Relaxed structures: Hf4ZrSe10

Biaxial strain was applied to Hf4ZrSe10 in the (0001) plane. Positive strain is tensile. The atoms and the rest of the lattice relaxed, so that the only stress is the imposed one.

Hf4ZrSe10 (P-3m1), -1.2% biaxial strain in the (0001) plane, relaxed in PBE+D3(BJ) (VASP):
{"group": "P-3m1", "cell": {"a": 3.678, "c": 30.47}, "sites": [["Hf", "2c", 0, 0, 0.1001], ["Hf", "2c", 0, 0, 0.3003], ["Se", "2d", "1/3", "2/3", 0.1526], ["Se", "2d", "1/3", "2/3", 0.3528], ["Se", "2d", "1/3", "2/3", 0.5533], ["Se", "2d", "1/3", "2/3", 0.7522], ["Se", "2d", "1/3", "2/3", 0.9524], ["Zr", "1b", 0, 0, 0.5]]}

Hf4ZrSe10 (P-3m1), +1.2% biaxial strain in the (0001) plane, relaxed in PBE+D3(BJ) (VASP):
{"group": "P-3m1", "cell": {"a": 3.767, "c": 30.19}, "sites": [["Hf", "2c", 0, 0, 0.1001], ["Hf", "2c", 0, 0, 0.3003], ["Se", "2d", "1/3", "2/3", 0.1518], ["Se", "2d", "1/3", "2/3", 0.352], ["Se", "2d", "1/3", "2/3", 0.5525], ["Se", "2d", "1/3", "2/3", 0.7514], ["Se", "2d", "1/3", "2/3", 0.9516], ["Zr", "1b", 0, 0, 0.5]]}

Hf4ZrSe10 (P-3m1), +2.4% biaxial strain in the (0001) plane, relaxed in PBE+D3(BJ) (VASP):
{"group": "P-3m1", "cell": {"a": 3.812, "c": 30.035}, "sites": [["Hf", "2c", 0, 0, 0.1001], ["Hf", "2c", 0, 0, 0.3002], ["Se", "2d", "1/3", "2/3", 0.1514], ["Se", "2d", "1/3", "2/3", 0.3516], ["Se", "2d", "1/3", "2/3", 0.5521], ["Se", "2d", "1/3", "2/3", 0.751], ["Se", "2d", "1/3", "2/3", 0.9512], ["Zr", "1b", 0, 0, 0.5]]}

Hf4ZrSe10 (P-3m1), +2.4% biaxial strain in the (0001) plane, other dimensions held, relaxed in PBE+D3(BJ) (VASP):
{"group": "P-3m1", "cell": {"a": 3.812, "c": 30.335}, "sites": [["Hf", "2c", 0, 0, 0.1001], ["Hf", "2c", 0, 0, 0.3003], ["Se", "2d", "1/3", "2/3", 0.151], ["Se", "2d", "1/3", "2/3", 0.3512], ["Se", "2d", "1/3", "2/3", 0.5517], ["Se", "2d", "1/3", "2/3", 0.7506], ["Se", "2d", "1/3", "2/3", 0.9508], ["Zr", "1b", 0, 0, 0.5]]}
